Relaxed structures: Hf2W2C3

In Hf2W2C3, a fraction x of the W atoms was replaced by Nb. Every composition used one cell of 14 atoms with 4 of these sites, and the atoms and the lattice relaxed.

Hf2W2C3 (P-1), relaxed in r2SCAN (VASP):
{"group": "P-1", "cell": {"a": 3.168, "b": 5.416, "c": 5.581, "alpha": 75.12, "beta": 73.52, "gamma": 90.0}, "sites": [["C", "1a", 0, 0, 0], ["C", "2i", 0.2505, 0.7513, 0.499], ["Hf", "2i", 0.3817, 0.1488, 0.2367], ["W", "2i", 0.1401, 0.352, 0.7194]]}

Hf2W2C3 (P-1), relaxed in PBEsol (VASP):
{"group": "P-1", "cell": {"a": 3.149, "b": 5.39, "c": 5.54, "alpha": 104.47, "beta": 106.51, "gamma": 90.01}, "sites": [["C", "1a", 0, 0, 0], ["C", "2i", 0.251, 0.7507, 0.5021], ["Hf", "2i", 0.3812, 0.1474, 0.7622], ["W", "2i", 0.1394, 0.3534, 0.2791]]}

Hf4NbW3C6 (P1), relaxed in PBEsol (VASP):
14
Lattice="5.3135 -1.5848 -0.0472 -1.2975 3.1692 5.2409 -1.2971 -3.1685 5.2406" pbc="T T T"
Nb 0.982 -0.002 1.867
W 3.006 -1.589 3.357
C 1.718 0.001 3.925
Hf 0.166 -1.586 4.48
Hf 0.163 1.586 4.482
C -1.298 -0.001 5.246
Hf 2.553 -3.171 5.949
Hf 2.569 0.002 5.96
C 1.026 -1.574 6.527
C 1.03 1.574 6.536
W -0.272 0.003 7.081
W 1.691 -1.579 8.572
C 0.4 0.001 9.138
C 2.704 -1.583 10.401

Hf2NbWC3 (P-1), relaxed in PBEsol (VASP):
{"group": "P-1", "cell": {"a": 5.564, "b": 6.277, "c": 6.278, "alpha": 60.91, "beta": 86.92, "gamma": 69.91}, "sites": [["C", "1a", 0, 0, 0], ["C", "1g", 0, 0.5, 0.5], ["C", "2i", 0.4944, 0.0015, 0.7516], ["C", "2i", 0.4993, 0.5007, 0.7534], ["Hf", "2i", 0.2392, 0.2614, 0.8796], ["Hf", "2i", 0.2428, 0.7579, 0.3807], ["Nb", "2i", 0.2733, 0.252, 0.386], ["W", "2i", 0.2778, 0.7533, 0.8942]]}

Hf4Nb3WC6 (P1), relaxed in PBEsol (VASP):
14
Lattice="5.3442 -1.5993 -0.0064 -1.2635 3.2004 5.2926 -1.2639 -3.1984 5.2913" pbc="T T T"
Nb 1.016 0.003 1.885
Nb 3.076 -1.598 3.381
C 1.745 -3.209 3.972
C 1.741 0.012 3.964
Hf 0.213 -1.595 4.574
Hf 0.191 1.599 4.562
C -1.265 0 5.297
Hf 2.621 -3.196 6.01
Hf 2.619 -0.001 6.01
C 1.101 -1.597 6.635
C 1.08 1.599 6.605
Nb -0.245 -0.001 7.197
W 1.758 -1.601 8.701
C 2.802 -1.596 10.541

Hf2Nb2C3 (P-1), relaxed in r2SCAN (VASP):
{"group": "P-1", "cell": {"a": 3.235, "b": 5.509, "c": 5.635, "alpha": 77.45, "beta": 73.34, "gamma": 90.0}, "sites": [["C", "1a", 0, 0, 0], ["C", "2i", 0.2501, 0.7491, 0.4998], ["Hf", "2i", 0.3788, 0.1325, 0.2424], ["Nb", "2i", 0.1383, 0.3578, 0.7233]]}

Hf2Nb2C3 (P-1), relaxed in PBEsol (VASP):
{"group": "P-1", "cell": {"a": 3.214, "b": 5.469, "c": 5.598, "alpha": 77.55, "beta": 73.33, "gamma": 90.0}, "sites": [["C", "1a", 0, 0, 0], ["C", "2i", 0.2504, 0.7488, 0.4993], ["Hf", "2i", 0.379, 0.133, 0.2421], ["Nb", "2i", 0.1382, 0.3583, 0.7236]]}
